Relaxed structures: CdZn2S3

One point defect at a time was put into CdZn2S3: S vacancy (next to 1 Cd and 3 Zn); Zn vacancy; Zn-on-Cd antisite. The perfect cell has 30 atoms. Its lattice was held, and the atoms relaxed.

CdZn2S3 (Imm2), relaxed in r2SCAN+D3(BJ)-ATM:
{"group": "Imm2", "cell": {"a": 3.885, "b": 11.728, "c": 5.553}, "sites": [["Cd", "2a", 0, 0, 0.0042], ["S", "2b", 0, 0.5, 0.216], ["S", "4d", 0, 0.1768, 0.2651], ["Zn", "4d", 0, 0.3304, 0.9998]]}

A neutral S vacancy (next to 1 Cd and 3 Zn) in CdZn2S3 (Imm2), 30-atom cell, relaxed in r2SCAN:
29
Lattice="-5.8476 -5.8817 -2.7899 5.8476 -5.8817 2.7899 -7.7968 0 5.5798" pbc="T T T"
Zn -3.872 -7.868 0.029
Zn -3.922 -3.949 0.011
Zn -0.399 -3.928 0.249
S -0.01 -5.956 1.169
S -3.959 -5.893 1.272
S 0 -9.693 1.442
S -7.593 -5.846 1.357
S -3.879 -9.715 1.482
S -3.82 -2.093 1.487
S 0.017 -2.052 1.455
Zn -1.933 -9.839 2.811
Zn -5.84 -9.742 2.797
Cd -9.673 -5.951 2.755
Cd -1.969 -5.958 2.819
Cd 1.958 -5.896 2.795
Zn -5.762 -2.132 2.796
Zn -1.878 -1.928 2.888
Cd -5.687 -5.127 3.238
S -9.809 -8.066 4.158
S -5.84 -7.842 4.166
S -9.794 -3.839 4.215
S -1.935 -3.835 4.24
S -1.907 -8.027 4.315
Zn -4.063 -3.951 5.312
Zn -7.793 -7.95 5.434
Zn -3.949 -7.88 5.529
S -3.931 -5.87 6.71
S 0.04 -5.961 6.753
Cd -1.953 -5.859 8.3

A neutral S vacancy (next to 1 Cd and 3 Zn) in CdZn2S3 (Imm2), 30-atom cell, relaxed in PBEsol:
29
Lattice="-5.8112 -5.8414 -2.767 5.8112 -5.8414 2.767 -7.7482 0 5.534" pbc="T T T"
Zn -3.85 -7.813 0.027
Zn -3.891 -3.919 0.014
Zn -0.379 -3.901 0.234
S -0.008 -5.92 1.166
S -3.94 -5.852 1.275
S 0.003 -9.628 1.43
S -7.538 -5.803 1.355
S 0.019 -2.028 1.44
S -3.857 -9.652 1.468
S -3.797 -2.076 1.479
Cd -9.617 -5.907 2.727
Zn -1.921 -9.768 2.788
Zn -5.807 -9.68 2.775
Cd -1.953 -5.914 2.797
Cd 1.945 -5.86 2.775
Zn -5.724 -2.155 2.798
Zn -1.867 -1.915 2.86
Cd -5.658 -5.109 3.205
S -9.749 -8.005 4.121
S -5.804 -7.771 4.123
S -9.735 -3.815 4.173
S -1.928 -3.811 4.206
S -1.891 -7.967 4.281
Zn -4.049 -3.916 5.261
Zn -7.745 -7.895 5.388
Zn -3.921 -7.822 5.481
S 0.038 -5.926 6.698
S -3.911 -5.821 6.656
Cd -1.942 -5.815 8.228

A neutral S vacancy (next to 1 Cd and 3 Zn) in CdZn2S3 (Imm2), 30-atom cell, relaxed in r2SCAN+D3(BJ)-ATM:
29
Lattice="-5.8274 -5.8642 -2.7767 5.8274 -5.8642 2.7767 -7.7699 0 5.5533" pbc="T T T"
Zn -3.861 -7.842 0.03
Zn -3.905 -3.933 0.016
Zn -0.384 -3.91 0.235
S -0.007 -5.935 1.158
S -3.943 -5.875 1.274
S 0.003 -9.659 1.435
S -7.565 -5.829 1.35
S 0.021 -2.039 1.443
S -3.866 -9.686 1.475
S -3.81 -2.088 1.489
Cd -9.645 -5.926 2.742
Zn -1.925 -9.805 2.799
Zn -5.823 -9.719 2.782
Cd -1.953 -5.947 2.815
Cd 1.95 -5.884 2.787
Zn -5.734 -2.182 2.832
Zn -1.87 -1.925 2.869
Cd -5.682 -5.13 3.214
S -9.778 -8.037 4.137
S -5.819 -7.81 4.136
S -9.761 -3.82 4.192
S -1.933 -3.823 4.221
S -1.888 -8.007 4.306
Zn -4.066 -3.923 5.274
Zn -7.766 -7.923 5.404
Zn -3.931 -7.85 5.496
S 0.039 -5.952 6.716
S -3.926 -5.84 6.668
Cd -1.951 -5.832 8.253

A neutral Zn vacancy in CdZn2S3 (Imm2), 30-atom cell, spin-polarized, relaxed in r2SCAN:
29
Lattice="-5.8476 -5.8817 -2.7899 5.8476 -5.8817 2.7899 -7.7968 0 5.5798" pbc="T T T"
Zn -3.876 -7.88 -0.02
Zn -3.9 -3.898 0.016
S -7.784 -5.881 1.213
S -3.899 -5.892 1.23
S -0.014 -5.885 1.211
S -3.888 -9.699 1.465
S 0.007 -9.701 1.474
S -3.896 -2.076 1.484
S 0 -2.074 1.473
Zn -5.869 -9.759 2.747
Zn -1.946 -9.771 2.787
Cd -9.748 -5.94 2.816
Cd 2.01 -5.894 2.759
Zn -5.857 -2.018 2.816
Zn -1.938 -2.026 2.82
Cd -5.848 -5.836 2.874
Cd -1.948 -5.819 2.867
S -9.75 -7.969 4.277
S -5.845 -7.967 4.273
S -1.954 -7.96 4.264
S -9.758 -3.823 4.265
S -5.859 -3.782 4.296
S -1.948 -3.782 4.296
Zn -7.821 -7.888 5.56
Zn -3.901 -7.852 5.609
Zn -7.782 -3.888 5.557
S -3.899 -5.846 6.72
S 0.008 -5.872 6.775
Cd -2 -5.884 8.331

A neutral Zn vacancy in CdZn2S3 (Imm2), 30-atom cell, spin-polarized, relaxed in PBEsol:
29
Lattice="-5.8112 -5.8414 -2.767 5.8112 -5.8414 2.767 -7.7482 0 5.534" pbc="T T T"
Zn -3.828 -7.819 -0.034
Zn -3.874 -3.871 0.013
S -3.874 -5.851 1.228
S -7.745 -5.845 1.213
S -0.011 -5.84 1.208
S -3.868 -9.633 1.448
S 0.002 -9.635 1.457
S -3.869 -2.054 1.471
S 0.005 -2.053 1.457
Zn -5.837 -9.694 2.722
Cd 2.007 -5.854 2.732
Zn -1.938 -9.706 2.765
Cd -9.691 -5.917 2.817
Cd -5.818 -5.789 2.848
Cd -1.931 -5.771 2.845
Zn -5.819 -2.013 2.801
Zn -1.918 -2.024 2.8
S -9.687 -7.971 4.203
S -5.813 -7.906 4.237
S -1.942 -7.899 4.232
S -9.694 -3.798 4.226
S -5.783 -3.765 4.28
S -1.966 -3.762 4.283
Zn -7.795 -7.823 5.504
Zn -7.72 -3.86 5.5
Zn -3.88 -7.786 5.569
S -3.879 -5.767 6.644
S 0.007 -5.833 6.731
Cd -2.001 -5.844 8.259

A neutral Zn vacancy in CdZn2S3 (Imm2), 30-atom cell, spin-polarized, relaxed in r2SCAN+D3(BJ)-ATM:
29
Lattice="-5.8274 -5.8642 -2.7767 5.8274 -5.8642 2.7767 -7.7699 0 5.5533" pbc="T T T"
Zn -3.86 -7.859 -0.026
Zn -3.884 -3.888 0.014
S -7.755 -5.862 1.211
S -3.882 -5.877 1.222
S -0.019 -5.87 1.202
S -3.879 -9.672 1.457
S 0.006 -9.673 1.466
S -3.881 -2.068 1.475
S -0.004 -2.068 1.467
Zn -5.855 -9.73 2.732
Cd 2.006 -5.877 2.739
Zn -1.942 -9.742 2.773
Cd -9.715 -5.926 2.81
Zn -5.832 -2.014 2.807
Zn -1.933 -2.022 2.812
Cd -5.822 -5.811 2.866
Cd -1.941 -5.798 2.861
S -9.718 -7.969 4.24
S -1.944 -7.938 4.247
S -9.72 -3.809 4.243
S -5.824 -7.942 4.252
S -5.814 -3.767 4.293
S -1.964 -3.769 4.292
Zn -7.799 -7.868 5.528
Zn -7.748 -3.877 5.528
Zn -3.887 -7.823 5.584
S 0.008 -5.853 6.744
S -3.887 -5.807 6.67
Cd -2.001 -5.868 8.29

A neutral Zn-on-Cd antisite in CdZn2S3 (Imm2), 30-atom cell, relaxed in r2SCAN:
30
Lattice="-5.8476 -5.8817 -2.7899 5.8476 -5.8817 2.7899 -7.7968 0 5.5798" pbc="T T T"
Zn -3.894 -7.857 -0.043
Zn -3.894 -3.906 -0.043
S -3.935 -5.882 1.205
S -0.004 -5.882 1.218
S -7.913 -5.882 1.301
S -3.878 -9.667 1.463
S -0.031 -9.678 1.472
S -3.878 -2.097 1.463
S -0.031 -2.085 1.472
Zn -5.809 -9.783 2.814
Zn -1.961 -9.777 2.829
Cd -13.605 -5.882 2.804
Zn -9.744 -5.882 2.779
Cd -5.887 -5.882 2.819
Cd -1.973 -5.882 2.806
Cd 1.965 -5.882 2.81
Zn -5.809 -1.98 2.814
Zn -1.961 -1.986 2.829
S -9.753 -7.824 4.17
S -9.753 -3.939 4.17
S -5.85 -7.961 4.281
S -1.926 -7.946 4.294
S -5.85 -3.802 4.281
S -1.926 -3.818 4.294
Zn -7.832 -7.857 5.557
Zn -3.893 -7.905 5.587
Zn -7.832 -3.906 5.557
Zn -3.893 -3.859 5.587
S -3.873 -5.882 6.786
S 0.126 -5.882 6.876

A neutral Zn-on-Cd antisite in CdZn2S3 (Imm2), 30-atom cell, relaxed in PBEsol:
30
Lattice="-5.8112 -5.8414 -2.767 5.8112 -5.8414 2.767 -7.7482 0 5.534" pbc="T T T"
Zn -3.869 -7.804 -0.043
Zn -3.869 -3.879 -0.043
S -3.909 -5.841 1.201
S -0.003 -5.841 1.214
S -7.862 -5.841 1.294
S -3.855 -9.605 1.449
S -3.855 -2.078 1.449
S -0.03 -9.617 1.458
S -0.03 -2.066 1.458
Zn -5.775 -9.718 2.789
Zn -1.947 -9.712 2.804
Cd -13.522 -5.841 2.78
Zn -9.684 -5.841 2.76
Cd -5.849 -5.841 2.794
Cd -1.959 -5.841 2.783
Cd 1.953 -5.841 2.787
Zn -5.775 -1.965 2.789
Zn -1.947 -1.971 2.804
S -9.692 -7.771 4.137
S -9.692 -3.912 4.137
S -5.814 -7.903 4.243
S -5.814 -3.78 4.243
S -1.915 -7.888 4.256
S -1.915 -3.795 4.256
Zn -7.783 -7.804 5.511
Zn -3.869 -7.848 5.54
Zn -7.783 -3.879 5.511
Zn -3.869 -3.834 5.54
S -3.85 -5.841 6.736
S 0.123 -5.841 6.823

A neutral Zn-on-Cd antisite in CdZn2S3 (Imm2), 30-atom cell, relaxed in r2SCAN+D3(BJ)-ATM:
30
Lattice="-5.8274 -5.8642 -2.7767 5.8274 -5.8642 2.7767 -7.7699 0 5.5533" pbc="T T T"
Zn -3.88 -7.834 -0.045
Zn -3.88 -3.895 -0.045
S -3.923 -5.864 1.198
S -0.004 -5.864 1.212
S -7.885 -5.864 1.294
S -3.864 -9.637 1.456
S -0.032 -9.649 1.465
S -3.864 -2.092 1.456
S -0.032 -2.08 1.465
Zn -5.789 -9.755 2.8
Zn -1.953 -9.749 2.816
Cd -13.558 -5.864 2.792
Zn -9.71 -5.864 2.767
Cd -5.866 -5.864 2.808
Cd -1.967 -5.864 2.793
Cd 1.958 -5.864 2.8
Zn -5.789 -1.974 2.8
Zn -1.953 -1.98 2.816
S -9.72 -7.801 4.149
S -9.72 -3.928 4.149
S -5.83 -7.939 4.261
S -1.919 -7.922 4.274
S -5.83 -3.79 4.261
S -1.919 -3.806 4.274
Zn -7.806 -7.834 5.53
Zn -7.806 -3.894 5.53
Zn -3.879 -7.881 5.561
Zn -3.879 -3.847 5.561
S -3.86 -5.864 6.754
S 0.127 -5.864 6.842
